V4C3N (Pm-3m)

This crystal was modelled from TiN (Fm-3m) by replacing 75% of the N by C in an ordered pattern, then replacing Ti by Zr, then replacing Zr by V.

VASP relaxed the cell in PBEsol, with PBE PAW potentials (C, N, V_sv), a 520 eV cutoff, Gaussian smearing of 0.1 eV. A copy was also relaxed with the machine-learned potential PET-OMat-S and r2SCAN (VASP).

Computing times, on virtual CPUs of a shared server
Method | k-points | One run
PBEsol (VASP) | 8×8×8 | 42 s on 1 CPU
r2SCAN (VASP) | 8×8×8 | 2.1 min on 1 CPU
PET-OMat-S | n/a | under 1 s on 1 CPU
One run is the wall time to compute the 8-atom cell from scratch, at fixed geometry with those k-points, plus any analysis of its bands, orbitals and charges, which differs between methods.

The density of states is a broadened average over interpolated bands, and can be 20% or more from the value at the Fermi level itself. The formation energy's elemental references include diamond-cubic C.

The crystal is cubic (Pm-3m). Its primitive cell in extended XYZ format, in Å:
8
Lattice="4.1075 0 0 0 4.1075 0 0 0 4.1075" pbc="T T T"
C 2.054 2.054 2.054
C 2.054 0 0
C 0 0 2.054
N 0 2.054 0
V 0 0 0
V 0 2.054 2.054
V 2.054 2.054 0
V 2.054 0 2.054

At 0 K, PBEsol finds no imaginary vibration at the zone centre, though PET-OMat-S finds it unstable, with imaginary vibration in a supercell of 64 atoms (down to 101i cm⁻¹).

Property | PBEsol | PET-OMat-S | r2SCAN
Formation energy (eV/atom) | −0.703 | −0.616 | −0.724
Volume per atom (Å³) | 8.66 | 8.95 | 8.87
Bulk modulus (GPa) | 333 | 282 | n/a
Density of states at E_F (states/eV per atom) | 0.58 | n/a | 0.59
Shear modulus (GPa) | 219 | 196 | n/a
Highest phonon at Γ (cm⁻¹) | 659 | 655 | n/a

It has no band gap in PBEsol, and the states at the Fermi level are mainly V d.

A sample of this composition has been made, with a cell that fits Fm-3m (Roldán et al., 2014).